Tetragonal CoPt2Cu from first principles

CoPt2Cu was modelled from CoPt2Ni (I-4m2; itself made from Ni by substitution) by replacing Ni by Cu.

PBEsol: plane-wave DFT (VASP), gave the structure
SevenNet-l3i5: machine-learned potential, relaxed for itself

Computing times, on virtual CPUs of a shared server
Method | k-points | One run
PBEsol (VASP) | 14×14×14 | 3 min on 4 CPUs
SevenNet-l3i5 | n/a | under 1 s on 1 CPU
One run is the wall time to compute the 4-atom cell from scratch, at fixed geometry with those k-points, plus any analysis of its bands, orbitals and charges, which differs between methods.

The plasma energy is the unscreened one, from the bands' slopes on the Fermi surface, which was sampled on a fine grid of its own, and not on the k-mesh. It is not the plasmon's energy, which is shifted by transitions between bands. Among metals that have been measured, Drude fits to optical data mostly come within 10% of such values for simple and noble metals. They are up to about 40% lower for transition metals and their compounds, and lower still for strongly correlated ones. The mean over directions is a root mean square. Spin-orbit coupling can matter with Pt: in tests on metals with 5d elements, it lowered the plasma energy by 5% typically and 17% at most. Bulk CoPt2Cu was computed with parallel spins. At its relaxed geometry under PBEsol, the lower of two antiparallel starts ends about 75 meV per magnetic atom higher, and no other order was tried.

The crystal is tetragonal (I-4m2). Its primitive cell in POSCAR format:
CoPt2Cu
1.0
-1.8512 1.8512 3.8392
1.8512 -1.8512 3.8392
1.8512 1.8512 -3.8392
Co Cu Pt
1 1 2
Direct
0 0 0
0.25 0.75 0.5
0.5 0.5 0
0.75 0.25 0.5

At 0 K, SevenNet-l3i5 finds no imaginary vibration in a supercell of 32 atoms.

Method | Formation energy (eV/atom) | Spin moment per atom (μB) | Volume per atom (Å³) | Drude plasma energy (mean over directions), in eV
PBEsol | −0.028 | 0.58 | 13.16 | 4.71
SevenNet-l3i5 | −0.084 | n/a | 13.66 | n/a

It has no band gap in PBEsol, and the states at the Fermi level are mainly Co d and Pt d.